Relaxed structures: AgGeSiP3

Films of AgGeSiP3 with (010) faces were cut to different thicknesses. Each has the bulk's composition, and bare surfaces. Indices refer to the conventional cell of the ordered crystal (Cm). The in-plane lattice was held at the bulk's, and all atoms relaxed.

The (010) surface of AgGeSiP3 (Cm), 3.8 Å film, relaxed in r2SCAN:
12
Lattice="11.463 -0.0038 0 -0.0199 5.6081 0 0 0 14.8787" pbc="T T F"
P 11.406 1.782 6.209
P 3.753 1.483 6.394
P 7.78 1.558 6.388
Ag 5.742 2.744 7.092
Ge 1.856 2.553 7.154
Si 9.599 2.566 7.164
Si 3.857 5.372 7.715
Ge 7.578 5.356 7.724
Ag 0.001 5.55 7.786
P 9.475 4.286 8.484
P 2.038 4.364 8.491
P 5.665 4.588 8.67

The (010) surface of AgGeSiP3 (Cm), 3.8 Å film, relaxed in PBEsol:
12
Lattice="11.4147 0.0001 0 -0.0179 5.5513 0 0 0 14.8787" pbc="T T F"
P 11.352 1.76 6.13
P 3.781 1.48 6.394
P 7.712 1.554 6.397
Ge 1.841 2.5 7.139
Ag 5.72 2.756 7.128
Si 9.566 2.522 7.159
Si 3.85 5.298 7.72
Ge 7.539 5.276 7.74
Ag 0.004 5.532 7.751
P 1.996 4.329 8.482
P 9.479 4.256 8.485
P 5.636 4.536 8.748

The (010) surface of AgGeSiP3 (Cm), 5.6 Å film, relaxed in r2SCAN:
18
Lattice="11.463 -0.0038 0 -0.0199 5.6081 0 0 0 16.7575" pbc="T T F"
P 11.421 1.673 6.036
P 7.88 1.276 6.348
P 3.693 1.332 6.425
Ag 5.827 2.617 6.798
Ge 1.84 2.574 6.943
Si 9.62 2.445 7.042
Si 3.852 0.243 8.379
Ge 7.543 0.19 8.379
Ag 11.41 0.548 8.379
P 9.571 4.284 8.379
P 1.864 4.477 8.379
P 5.607 4.483 8.379
Si 9.62 2.445 9.715
Ge 1.84 2.574 9.814
Ag 5.827 2.617 9.959
P 3.693 1.332 10.332
P 7.88 1.276 10.409
P 11.421 1.673 10.722

The (010) surface of AgGeSiP3 (Cm), 5.6 Å film, relaxed in PBEsol:
18
Lattice="11.4147 0.0001 0 -0.0179 5.5513 0 0 0 16.7575" pbc="T T F"
P 11.366 1.624 6.04
P 7.833 1.27 6.336
P 3.703 1.33 6.419
Ag 5.806 2.561 6.821
Ge 1.825 2.544 6.963
Si 9.578 2.429 7.061
Si 3.84 0.25 8.379
Ge 7.509 0.194 8.379
Ag 11.364 0.588 8.379
P 9.558 4.291 8.379
P 5.583 4.401 8.379
P 1.837 4.475 8.379
Si 9.578 2.429 9.696
Ge 1.825 2.544 9.794
Ag 5.806 2.561 9.936
P 3.703 1.33 10.339
P 7.833 1.27 10.421
P 11.366 1.624 10.717

The (010) surface of AgGeSiP3 (Cm), 7.5 Å film, relaxed in r2SCAN:
24
Lattice="11.463 -0.0038 0 -0.0199 5.6081 0 0 0 18.6362" pbc="T T F"
P 11.425 1.77 5.959
P 3.644 1.25 6.333
P 7.928 1.306 6.325
Ag 5.768 2.489 6.811
Ge 1.861 2.526 6.943
Si 9.657 2.424 7.078
Si 3.85 0.122 8.233
Ag 11.421 0.382 8.171
Ge 7.601 0.103 8.255
P 5.649 4.443 8.27
P 1.93 4.349 8.427
P 9.538 4.21 8.487
P 3.816 1.408 10.149
P 7.671 1.543 10.209
P 11.391 1.637 10.366
Ge 1.86 2.909 10.382
Si 9.572 2.924 10.403
Ag 5.68 3.188 10.465
Si 3.916 5.23 11.558
Ge 7.583 5.328 11.693
Ag 0.026 5.295 11.826
P 2.186 4.112 12.311
P 9.366 4.053 12.303
P 5.683 4.576 12.677

The (010) surface of AgGeSiP3 (Cm), 7.5 Å film, relaxed in PBEsol:
24
Lattice="11.4147 0.0001 0 -0.0179 5.5513 0 0 0 18.6362" pbc="T T F"
P 11.372 1.721 5.956
P 3.65 1.251 6.317
P 7.885 1.309 6.328
Ag 5.747 2.43 6.852
Ge 1.843 2.489 6.97
Si 9.637 2.371 7.141
Si 3.839 0.139 8.23
Ag 11.37 0.407 8.172
Ge 7.558 0.113 8.261
P 5.62 4.369 8.279
P 1.898 4.343 8.431
P 9.523 4.202 8.5
P 3.825 1.427 10.136
P 7.614 1.567 10.205
P 11.337 1.593 10.357
Ge 1.842 2.889 10.375
Si 9.538 2.915 10.406
Ag 5.654 3.182 10.464
Si 3.92 5.146 11.495
Ge 7.541 5.265 11.666
Ag 0.031 5.205 11.784
P 9.349 4.027 12.319
P 2.169 4.085 12.309
P 5.656 4.496 12.68
